Relaxed structures: SnGeO2

In SnGeO2, every Sn atom was replaced by Mg or Pb. Each began in the structure of SnGeO2, and the atoms and the lattice relaxed within its symmetry.

PbGeO2 (Cm), unstable to distortion according to a learned potential, relaxed in rev-vdW-DF2 (VASP):
{"group": "Cm", "cell": {"a": 4.974, "b": 4.861, "c": 11.629, "beta": 91.32}, "sites": [["Ge", "2a", 0.0453, 0, 0.0003], ["Ge", "2a", 0.0778, 0.5, 0.7291], ["O", "2a", 0.4204, 0, 0.0361], ["O", "2a", 0.4494, 0.5, 0.693], ["O", "2a", 0.4717, 0.5, 0.1666], ["O", "2a", 0.4868, 0, 0.5627], ["Pb", "2a", 0.0198, 0.5, 0.2226], ["Pb", "2a", 0.0288, 0, 0.5067]]}

PbGeO2 (Cm), held on the lattice of SnGeO2, relaxed in rev-vdW-DF2 (VASP):
{"group": "Cm", "cell": {"a": 4.877, "b": 4.703, "c": 11.588, "beta": 90.25}, "sites": [["Ge", "2a", 0.0567, 0, 0.9968], ["Ge", "2a", 0.0622, 0.5, 0.7324], ["O", "2a", 0.44, 0, 0.0354], ["O", "2a", 0.4448, 0.5, 0.6939], ["O", "2a", 0.4798, 0.5, 0.165], ["O", "2a", 0.482, 0, 0.5642], ["Pb", "2a", 0.0166, 0.5, 0.2248], ["Pb", "2a", 0.0177, 0, 0.5045]]}
